Computed properties of NiAuIn2 (P2/m)

The starting structure is that of NiIn (P6/mmm), with 1/2 of the Ni replaced by Au in one ordered arrangement.

We optimised the atoms and lattice with plane-wave PBEsol in GPAW, keeping the symmetry. For comparison we relaxed it with the machine-learned potential PET-OMat-S.

Computing times, on virtual CPUs of a shared server
Method | k-points | One run
PBEsol (GPAW) | 6×7×4 | 5.4 min on 8 CPUs
r2SCAN (VASP) | 6×7×4 | not given
PET-OMat-S | n/a | under 1 s on 1 CPU
One run is the wall time to compute the 12-atom cell from scratch, at fixed geometry with those k-points, plus any analysis of its bands, orbitals and charges, which differs between methods.

The density of states is a broadened average over interpolated bands, and can be 20% or more from the value at the Fermi level itself. The properties listed below are for a state with no moment on Ni. The k-mesh alone can make changes of about 3% in the density of states, so its trend here is hardly resolved.

The crystal is monoclinic (P2/m). Its primitive cell in JSON:
{"lattice_angstrom": [[0.0, 0.0269, 5.5718], [4.4789, 0.0, 0.0], [0.0, 9.3015, -0.0025]], "species": ["Ni", "Ni", "Ni", "In", "In", "In", "In", "In", "In", "Au", "Au", "Au"], "fractional": [[0.5, 0.0, 0.5], [0.0, 0.0, 0.5], [0.5, 0.0, 0.0], [0.7509, 0.5, 0.4466], [0.2491, 0.5, 0.5534], [0.7464, 0.0, 0.74], [0.2748, 0.5, 0.9221], [0.7252, 0.5, 0.0779], [0.2536, 0.0, 0.26], [0.2545, 0.0, 0.7401], [0.7455, 0.0, 0.2599], [0.0, 0.0, 0.0]]}

Method | Formation energy (eV/atom) | Volume per atom (Å³) | Bulk modulus (GPa) | Density of states within 0.4 eV of E_F (states/eV per atom)
PBEsol | −0.199 | 19.34 | n/a | 0.38
PET-OMat-S | −0.161 | 20.32 | 87 | n/a

It has no band gap in PBEsol.

At 0 K, PET-OMat-S finds no imaginary vibration in a supercell of 48 atoms.